Relaxed structures: CdHgZnS3

In CdHgZnS3, a fraction x of the Cd atoms was replaced by Pb. Every composition used one cell of 12 atoms with 2 of these sites, and the atoms and the lattice relaxed.

CdHgZnS3 (C2), relaxed in PBEsol (VASP):
{"group": "C2", "cell": {"a": 19.368, "b": 4.059, "c": 6.548, "beta": 108.65}, "sites": [["Cd", "4c", 0.0876, 0.7889, 0.4055], ["Hg", "4c", 0.0873, 0.2647, 0.9137], ["S", "2a", 0, 0.6343, 0], ["S", "2b", 0, 0.155, 0.5], ["S", "4c", 0.1746, 0.3324, 0.4189], ["S", "4c", 0.1761, 0.8406, 0.9154], ["Zn", "4c", 0.2487, 0.6288, 0.2514]]}

CdPbHg2Zn2S6 (P1), relaxed in PBEsol (VASP):
12
Lattice="0.0802 4.0994 0.0066 -2.4116 -0.0326 6.071 9.9287 -1.865 0.3652" pbc="T T T"
S 9.928 0.727 0.408
S 6.291 1.557 0.741
Hg 8.007 -0.847 0.801
Zn 4.349 2.652 1.701
S 2.551 1.396 2.576
Cd 0.73 3.11 2.741
S -0.933 0.985 3.011
Pb 6.915 1.191 3.721
S 4.932 -0.724 3.824
Zn 3.181 0.639 4.693
S 1.314 -0.551 5.639
Hg -0.515 1.042 5.763

PbHgZnS3 (C2), relaxed in PBEsol (VASP):
{"group": "C2", "cell": {"a": 19.987, "b": 4.327, "c": 6.479, "beta": 107.99}, "sites": [["Hg", "4c", 0.0878, 0.7685, 0.2443], ["Pb", "4c", 0.0884, 0.2445, 0.7385], ["S", "2a", 0, 0.4133, 0], ["S", "2b", 0, 0.7027, 0.5], ["S", "4c", 0.1778, 0.1361, 0.4424], ["S", "4c", 0.1807, 0.6814, 0.9624], ["Zn", "4c", 0.2489, 0.3616, 0.2421]]}
